Relaxed structures: Fe4TeSeO12

In Fe4TeSeO12, every Se atom was replaced by S or W. Each began in the structure of Fe4TeSeO12, and the atoms and the lattice relaxed within its symmetry.

Fe4WTeO12 (Cmmm), held on the lattice of Fe4TeSeO12, spin-polarized, relaxed in PBEsol:
{"group": "Cmmm", "cell": {"a": 6.211, "b": 6.219, "c": 8.866}, "sites": [["Fe", "4k", 0, 0, 0.1649], ["Fe", "4l", 0, 0.5, 0.3264], ["O", "4h", 0.1808, 0.5, 0.5], ["O", "4i", 0, 0.19, 0], ["O", "8n", 0, 0.2003, 0.322], ["O", "8o", 0.2034, 0.5, 0.1626], ["Te", "2d", 0, 0, 0.5], ["W", "2b", 0, 0.5, 0]]}
